Relaxed structures: WNbCN

In WNbCN, every Nb atom was replaced by Ti or V. Each began in the structure of WNbCN, and the atoms and the lattice relaxed within its symmetry.

WTiCN (P2/m), relaxed in PBEsol (Quantum ESPRESSO):
{"group": "P2/m", "cell": {"a": 5.062, "b": 2.917, "c": 5.287, "beta": 90.63}, "sites": [["C", "1a", 0, 0, 0], ["C", "1e", 0.5, 0.5, 0], ["N", "1c", 0, 0, 0.5], ["N", "1h", 0.5, 0.5, 0.5], ["Ti", "2n", 0.1672, 0.5, 0.7478], ["W", "2m", 0.3253, 0, 0.2396]]}

WVCN (P2/m), relaxed in PBEsol (Quantum ESPRESSO):
{"group": "P2/m", "cell": {"a": 4.913, "b": 2.849, "c": 5.318, "beta": 90.03}, "sites": [["C", "1b", 0, 0.5, 0], ["C", "1d", 0.5, 0, 0], ["N", "1f", 0, 0.5, 0.5], ["N", "1g", 0.5, 0, 0.5], ["V", "2n", 0.3349, 0.5, 0.2475], ["W", "2m", 0.1711, 0, 0.7546]]}

WVCN (Pm), held on the lattice of WNbCN, relaxed in r2SCAN (VASP):
{"group": "Pm", "cell": {"a": 5.289, "b": 3.029, "c": 5.985, "beta": 104.8}, "sites": [["C", "1a", 0.456, 0, 0.6804], ["C", "1b", 0.9648, 0.5, 0.6842], ["N", "1a", 0.6004, 0, 0.1376], ["N", "1b", 0.1109, 0.5, 0.1395], ["V", "1b", 0.2278, 0.5, 0.4766], ["V", "1b", 0.707, 0.5, 0.9352], ["W", "1a", 0.2133, 0, 0.9226], ["W", "1a", 0.7198, 0, 0.4838]]}

WVCN (Pm), held on the lattice of WNbCN, relaxed in PBEsol (Quantum ESPRESSO):
{"group": "Pm", "cell": {"a": 5.265, "b": 3.007, "c": 5.937, "beta": 104.65}, "sites": [["C", "1a", 0.4585, 0, 0.683], ["C", "1b", 0.9652, 0.5, 0.6861], ["N", "1a", 0.5979, 0, 0.1348], ["N", "1b", 0.11, 0.5, 0.1405], ["V", "1b", 0.2308, 0.5, 0.4796], ["V", "1b", 0.7052, 0.5, 0.9312], ["W", "1a", 0.211, 0, 0.9224], ["W", "1a", 0.7215, 0, 0.4824]]}
